Relaxed structures: MgLa2CBi

One point defect at a time was put into MgLa2CBi: Mg vacancy; C-on-Bi antisite; B interstitial. The perfect cell has 40 atoms. Its lattice was held, and the atoms relaxed.

A neutral Mg vacancy in MgLa2CBi (P4/mmm), 40-atom cell, relaxed in r2SCAN:
{"group": "I4/mmm", "cell": {"a": 10.687, "c": 17.859}, "sites": [["Bi", "8f", 0.25, 0.25, 0.25], ["Bi", "8h", 0.2479, 0.2479, 0.5], ["C", "4e", 0, 0, 0.1375], ["C", "4e", 0, 0, 0.3776], ["C", "8g", 0, 0.5, 0.125], ["La", "16n", 0, 0.2423, 0.1228], ["La", "16n", 0, 0.2523, 0.3751], ["Mg", "2b", 0, 0, 0.5], ["Mg", "4c", 0, 0.5, 0], ["Mg", "4d", 0, 0.5, 0.25], ["Mg", "4e", 0, 0, 0.2556]]}

A neutral Mg vacancy in MgLa2CBi (P4/mmm), 40-atom cell, relaxed in PBEsol:
{"group": "I4/mmm", "cell": {"a": 10.519, "c": 17.765}, "sites": [["Bi", "8f", 0.25, 0.25, 0.25], ["Bi", "8h", 0.2467, 0.2467, 0.5], ["C", "4e", 0, 0, 0.1355], ["C", "4e", 0, 0, 0.3771], ["C", "8g", 0, 0.5, 0.1249], ["La", "16n", 0, 0.2433, 0.122], ["La", "16n", 0, 0.2516, 0.3745], ["Mg", "2b", 0, 0, 0.5], ["Mg", "4c", 0, 0.5, 0], ["Mg", "4d", 0, 0.5, 0.25], ["Mg", "4e", 0, 0, 0.2543]]}

A neutral C-on-Bi antisite in MgLa2CBi (P4/mmm), 40-atom cell, relaxed in r2SCAN:
{"group": "I4/mmm", "cell": {"a": 10.687, "c": 17.859}, "sites": [["Bi", "2a", 0, 0, 0], ["Bi", "4c", 0, 0.5, 0], ["Bi", "4d", 0, 0.5, 0.25], ["Bi", "4e", 0, 0, 0.2521], ["C", "2b", 0, 0, 0.5], ["C", "16m", 0.2485, 0.2485, 0.1246], ["La", "16n", 0, 0.23, 0.3899], ["La", "16n", 0, 0.2565, 0.1285], ["Mg", "8f", 0.25, 0.25, 0.25], ["Mg", "8h", 0.2356, 0.2356, 0]]}

A neutral C-on-Bi antisite in MgLa2CBi (P4/mmm), 40-atom cell, relaxed in PBEsol:
{"group": "I4/mmm", "cell": {"a": 10.519, "c": 17.765}, "sites": [["Bi", "2b", 0, 0, 0.5], ["Bi", "4c", 0, 0.5, 0], ["Bi", "4d", 0, 0.5, 0.25], ["Bi", "4e", 0, 0, 0.2478], ["C", "2a", 0, 0, 0], ["C", "16m", 0.2492, 0.2492, 0.3756], ["La", "16n", 0, 0.2308, 0.1103], ["La", "16n", 0, 0.2558, 0.3715], ["Mg", "8f", 0.25, 0.25, 0.25], ["Mg", "8h", 0.2353, 0.2353, 0.5]]}

A neutral B interstitial in MgLa2CBi (P4/mmm), 40-atom cell, relaxed in r2SCAN:
{"group": "I4/mmm", "cell": {"a": 10.687, "c": 17.859}, "sites": [["B", "2b", 0, 0, 0.5], ["Bi", "4e", 0, 0, 0.1254], ["Bi", "4e", 0, 0, 0.3704], ["Bi", "8g", 0, 0.5, 0.1253], ["C", "8f", 0.25, 0.25, 0.25], ["C", "8h", 0.246, 0.246, 0], ["La", "8i", 0, 0.2513, 0], ["La", "8j", 0, 0.2496, 0.5], ["La", "16n", 0, 0.2517, 0.2504], ["Mg", "16m", 0.2493, 0.2493, 0.1247]]}

A neutral B interstitial in MgLa2CBi (P4/mmm), 40-atom cell, relaxed in PBEsol:
{"group": "I4/mmm", "cell": {"a": 10.519, "c": 17.765}, "sites": [["B", "2a", 0, 0, 0], ["Bi", "4e", 0, 0, 0.1292], ["Bi", "4e", 0, 0, 0.3747], ["Bi", "8g", 0, 0.5, 0.1255], ["C", "8f", 0.25, 0.25, 0.25], ["C", "8h", 0.2469, 0.2469, 0.5], ["La", "8i", 0, 0.2517, 0], ["La", "8j", 0, 0.2507, 0.5], ["La", "16n", 0, 0.2515, 0.2499], ["Mg", "16m", 0.2498, 0.2498, 0.3752]]}
